Relaxed structures: GeTe

In strained GeTe, one Te atom in 16 was replaced by As, Br or Sb. All runs used one cell of 32 atoms, in which the atoms and the lattice normal to the strained plane relaxed.

GeTe (R3m), under +1.6% of biaxial strain in the (0001) plane, relaxed in PBEsol (GPAW):
{"group": "R3m", "cell": {"a": 4.23, "c": 10.343}, "sites": [["Ge", "3a", 0, 0, 0.0022], ["Te", "3a", 0, 0, 0.4768]]}

As substituting for Te in GeTe (R3m), under +1.6% of biaxial strain in the (0001) plane, 1 in 16, relaxed in PBEsol (GPAW):
{"group": "R3m", "cell": {"a": 16.918, "c": 10.144}, "sites": [["As", "3a", 0, 0, 0.5164], ["Ge", "3a", 0, 0, 0.0006], ["Ge", "9b", 0.075, 0.1499, 0.6553], ["Ge", "9b", 0.1635, 0.0818, 0.3374], ["Ge", "9b", 0.1668, 0.3336, 0.3335], ["Ge", "18c", 0.0021, 0.2519, 0.0003], ["Te", "9b", 0.0835, 0.1671, 0.1883], ["Te", "9b", 0.1668, 0.0834, 0.8557], ["Te", "9b", 0.1682, 0.3364, 0.8561], ["Te", "18c", 0.0844, 0.4175, 0.1898]]}

Br substituting for Te in GeTe (R3m), under +1.6% of biaxial strain in the (0001) plane, 1 in 16, relaxed in PBEsol (GPAW):
{"group": "R3m", "cell": {"a": 16.918, "c": 10.182}, "sites": [["Br", "3a", 0, 0, 0.5245], ["Ge", "3a", 0, 0, 0.9972], ["Ge", "9b", 0.0003, 0.5001, 0.9975], ["Ge", "9b", 0.0884, 0.1768, 0.6723], ["Ge", "9b", 0.1661, 0.0831, 0.3335], ["Ge", "18c", 0.0854, 0.4164, 0.6673], ["Te", "9b", 0.0002, 0.5001, 0.5201], ["Te", "9b", 0.0832, 0.1665, 0.1873], ["Te", "9b", 0.1665, 0.0832, 0.8528], ["Te", "18c", 0.0012, 0.2517, 0.52]]}

Sb substituting for Te in GeTe (R3m), under +1.6% of biaxial strain in the (0001) plane, 1 in 16, relaxed in PBEsol (GPAW):
{"group": "R3m", "cell": {"a": 16.918, "c": 10.212}, "sites": [["Ge", "3a", 0, 0, 0.9976], ["Ge", "9b", 0.0001, 0.5, 0.9982], ["Ge", "9b", 0.0809, 0.1618, 0.6624], ["Ge", "9b", 0.1639, 0.0819, 0.3355], ["Ge", "18c", 0.001, 0.2507, 0.9997], ["Sb", "3a", 0, 0, 0.5163], ["Te", "9b", 0.0832, 0.1665, 0.188], ["Te", "9b", 0.1664, 0.0832, 0.8554], ["Te", "9b", 0.1671, 0.3342, 0.8557], ["Te", "18c", 0, 0.25, 0.523]]}
